V2ZnN (P63/mmc)

V2ZnN was derived from Ti2ZnN (P63/mmc) by replacing Ti by V.

Method
We optimised the atoms and lattice with plane-wave r2SCAN in our DFT code, keeping the symmetry. We then ran the hybrid HSE06 (our DFT code) on the result. For comparison we relaxed it with PBEsol (our DFT code).

Computing times, on virtual CPUs of a shared AMD EPYC server
Method | k-points | One run
r2SCAN (our DFT code) | 14×14×3 | 35 s on 1 CPU
PBEsol (our DFT code) | 14×14×3 | 24 s on 1 CPU
revTPSS (VASP) | 14×14×3 | not given
HSE06 (our DFT code) | 11×11×3 | 27 s on 4 CPUs
HSE12s (our DFT code) | 11×11×3 | 32 s on 4 CPUs
PBEsol+DMFT (w2dynamics) | 20×20×4 | not given
One run is the wall time to compute the 8-atom cell from scratch, at fixed geometry with those k-points, plus any analysis of its bands, orbitals and charges, which differs between methods. DMFT's k-points and times are for primitive cells, which can have fewer atoms, and one run covers its bands and all the iterations of its loop.

The resistivity is only the part that phonons cause in a perfect, ordered crystal, by the Boltzmann equation with harmonic phonons and no thermal expansion. In tests, half of 74 compounds measured 1.1 to 2 times r2SCAN's value, or 1.2 to 2.1 times PBEsol's, in part from their defects. A quarter measured more, carbides often several times as much, and a few about a third less than was computed. The mean over directions is the inverse of the mean conductivity, and is near a polycrystal's value. HSE06 tends to make a metal's bands too wide and its moments too large, so a GGA is often nearer to measurement. The density of states is a broadened average over interpolated bands, and can be 20% or more from the value at the Fermi level itself.

Structure
data_V2ZnN
_symmetry_space_group_name_H-M 'P63/mmc'
_symmetry_Int_Tables_number 194
_cell_length_a 2.869
_cell_length_b 2.869
_cell_length_c 12.923
_cell_angle_alpha 90
_cell_angle_beta 90
_cell_angle_gamma 120
loop_
_atom_site_label
_atom_site_fract_x
_atom_site_fract_y
_atom_site_fract_z
N1 0 0 0
V1 0.6667 0.3333 0.0833
Zn1 0.3333 0.6667 0.25

Properties
Formation energy (eV/atom): r2SCAN gives −0.750, PBEsol gives −0.780
Volume per atom (Å³): r2SCAN gives 11.51, PBEsol gives 11.34
Resistivity from phonons at 300 K (mean over directions), in μΩ cm: r2SCAN gives 37.6, PBEsol gives 28.7
Bulk modulus (GPa): PBEsol gives 184
Density of states at E_F (states/eV per atom): r2SCAN gives 0.66, HSE06 gives 0.48, PBEsol gives 0.67

It has no band gap in r2SCAN, and the states at the Fermi level are mainly V d. It has none in HSE06 or HSE12s either. Dynamical mean-field theory (PBEsol+DMFT in w2dynamics; U = 5.8 eV and J = 0.64 eV on V d; a static U of 6 eV on N p) describes the paramagnet at 600 K. Such results depend on U and J, and some true Mott insulators stay metals. The paramagnet is a Fermi liquid. It has a mass enhancement of 1.3 and no large unscreened d moment.

Stability
At 0 K, r2SCAN finds no imaginary vibration in a supercell of 400 atoms.